Relaxed structures: ZnCO3

One point defect at a time was put into ZnCO3: C vacancy; Zn vacancy; C interstitial. The perfect cell has 40 atoms. Its lattice was held, and the atoms relaxed.

A neutral C vacancy in ZnCO3 (R-3c), 40-atom cell, spin-polarized, relaxed in r2SCAN:
{"group": "R32", "cell": {"a": 9.301, "c": 14.96}, "sites": [["C", "3a", 0, 0, 0], ["C", "9d", 0, 0.4991, 0], ["C", "9e", 0, 0.4996, 0.5], ["O", "9d", 0, 0.3608, 0], ["O", "9d", 0, 0.8615, 0], ["O", "9e", 0, 0.1377, 0.5], ["O", "9e", 0, 0.6382, 0.5], ["O", "18f", 0.0281, 0.1953, 0.8331], ["O", "18f", 0.0298, 0.8345, 0.3329], ["Zn", "6c", 0, 0, 0.2502], ["Zn", "18f", 0.0058, 0.5026, 0.2499]]}

A neutral C vacancy in ZnCO3 (R-3c), 40-atom cell, spin-polarized, relaxed in PBEsol:
{"group": "R32", "cell": {"a": 9.31, "c": 14.888}, "sites": [["C", "3a", 0, 0, 0], ["C", "9d", 0, 0.5, 0], ["C", "9e", 0, 0.5, 0.5], ["O", "9d", 0, 0.3613, 0], ["O", "9d", 0, 0.8612, 0], ["O", "9e", 0, 0.137, 0.5], ["O", "9e", 0, 0.6387, 0.5], ["O", "18f", 0.0281, 0.195, 0.8333], ["O", "18f", 0.0287, 0.8336, 0.3321], ["Zn", "6c", 0, 0, 0.2501], ["Zn", "18f", 0.0085, 0.5027, 0.249]]}

A neutral C interstitial in ZnCO3 (R-3c), 40-atom cell, relaxed in r2SCAN:
41
Lattice="-4.6504 2.6849 -4.9866 0 5.3698 4.9866 4.6504 2.6849 -4.9866" pbc="T T T"
Zn 0.014 5.421 -9.707
O -0.643 6.473 -6.262
O -0.694 4.26 -6.208
O 1.265 5.315 -6.167
C -0.014 5.359 -6.209
Zn -0.007 2.723 -5.037
Zn 2.327 6.616 -4.938
O -1.717 2.961 -3.768
O 2.982 2.961 -3.811
C 2.318 4.073 -3.768
O -1.251 8.067 -3.835
O 1.052 4.027 -3.743
C -2.318 4.095 -3.679
O -1.654 5.188 -3.725
O 2.977 5.157 -3.748
O 0.639 6.881 -3.729
C 0.021 8.01 -3.683
O -3.597 4.128 -3.567
O 0.654 9.097 -3.49
Zn 2.422 1.539 -2.683
Zn 0.025 5.336 -2.491
Zn -2.271 1.317 -2.432
O -3.091 8.172 -1.898
C 0.006 2.696 -1.261
O -0.657 3.8 -1.282
O 1.703 5.568 -1.307
C 2.332 6.689 -1.295
O 3.609 6.715 -1.332
O -0.634 1.587 -1.239
O 1.291 2.719 -1.25
O -2.881 5.394 -1.22
O -0.999 6.617 -1.211
O 1.685 7.797 -1.238
C -2.226 6.455 -1.005
C -3.133 7.603 -0.809
Zn 2.319 4.052 0
O 0.597 6.509 1.036
O 0.591 4.278 1.141
C -0.033 5.403 1.136
O -1.322 5.391 1.223
Zn -0.008 2.748 2.524
